Ca2SbVO6 (I4/m)

The starting structure is that of SrTiO3 (I4/mcm), with Ti replaced by equal parts of Sb and V and Sr replaced by Ca in one ordered arrangement.

Method
Structure relaxed by PBE in the program VASP. Relaxed separately: the machine-learned potential PET-OMat-S.

Computing times, on virtual CPUs of a shared server
Method | k-points | One run
PBE (VASP) | 8×8×8 | 2.5 min on 6 CPUs
PET-OMat-S | n/a | under 1 s on 1 CPU
One run is the wall time to compute the 10-atom cell from scratch, at fixed geometry with those k-points, plus any analysis of its bands, orbitals and charges, which differs between methods.

A machine-learned potential finds that this structure, once disturbed, distorts and gains at least 45 meV per atom. The density of states is a broadened average over interpolated bands, and can be 20% or more from the value at the Fermi level itself. PBE often misses the gap of magnetic compounds like this one. Bulk Ca2SbVO6 was computed with parallel spins. At its relaxed geometry under PBE, one antiparallel start ends about 40 meV per magnetic atom higher, and no other order was tried.

Properties
Formation energy (eV/atom): PBE gives −2.318
Spin moment per atom (μB): PBE gives 0.20
Volume per atom (Å³): PBE gives 12.08, PET-OMat-S gives 12.21
Density of states at E_F (states/eV per atom): PBE gives 0.47

It has no band gap in PBE, and the states at the Fermi level are mainly V d.

Stability
At 0 K, PET-OMat-S finds it unstable, with imaginary vibration at the zone centre (down to 151i cm⁻¹).

Structure
Tetragonal, I4/m (No. 87), with a = 5.511 Å, c = 7.951 Å
O 8h (0.181, 0.315, 0), 4e (0, 0, 0.252)
Ca 4d (0, 1/2, 1/4)
V 2b (0, 0, 1/2)
Sb 2a (0, 0, 0)